Crystal record: Ca2LaAuSe4 (Cmmm)

Ca2LaAuSe4 was modelled from Ca2LaAgSe4 (P2/m) by rearranging the Ca and Ag atoms into a pattern of space group Cmmm, then replacing Ag by Au.

Structure relaxed by HSE06 in the program VASP. Relaxed separately: r2SCAN (VASP) and the machine-learned potential PET-OMAD-S.

Computing times, on virtual CPUs of a shared Intel Xeon server
Method | k-points | One run
HSE06 (VASP) | 2×2×4 | not given
r2SCAN (VASP) | 4×4×6 | not given
r2SCAN+D3(BJ) (GPAW) | 4×4×6 | 44 min on 2 CPUs
HSE12s (VASP) | 2×2×3 | not given
PET-OMAD-S | n/a | under 1 s on 1 CPU
One run is the wall time to compute the 8-atom cell from scratch, at fixed geometry with those k-points, plus any analysis of its bands, orbitals and charges, which differs between methods. Semilocal runs correct the energies, forces and stresses of HSE06 (VASP) for a coarse k-mesh, and a single run's time leaves them out.

A machine-learned potential finds that this structure, once disturbed, distorts and gains at least 51 meV per atom. The HSE06 k-mesh is coarse, which can put its gap about 0.05 eV off.

The crystal is orthorhombic (Cmmm). Its primitive cell in JSON:
{"lattice_angstrom": [[2.9003, 0.0, -6.7948], [-7.3871, 0.0, 0.1095], [0.0, 4.2546, 0.0]], "species": ["Au", "Ca", "Ca", "Se", "Se", "Se", "Se", "La"], "fractional": [[0.5, 0.0, 0.5], [0.5, 0.5, 0.0], [0.0, 0.0, 0.0], [0.2651, 0.7651, 0.0], [0.7349, 0.2349, 0.0], [0.7608, 0.7392, 0.5], [0.2392, 0.2608, 0.5], [0.0, 0.5, 0.5]]}

At 0 K, PET-OMAD-S finds it unstable against strain.

Band gap (eV): HSE06 gives 1.66, r2SCAN gives 1.14
Formation energy (eV/atom): HSE06 gives −1.691, r2SCAN gives −1.743, PET-OMAD-S gives −1.469
Volume per atom (Å³): HSE06 gives 26.53, r2SCAN gives 26.57, PET-OMAD-S gives 25.39
Harmonic-mean electron mass (m_e): HSE06 gives 0.237, r2SCAN gives 0.259

In HSE06 the gap is indirect; the valence edge is mainly Se p and Au d; the conduction edge is mainly Au s and Se s. All-electron PBEsol in the program FLEUR disagrees on the band gap, giving 0.67 eV. PBEsol in the program VASP disagrees on the band gap, giving 0.68 eV.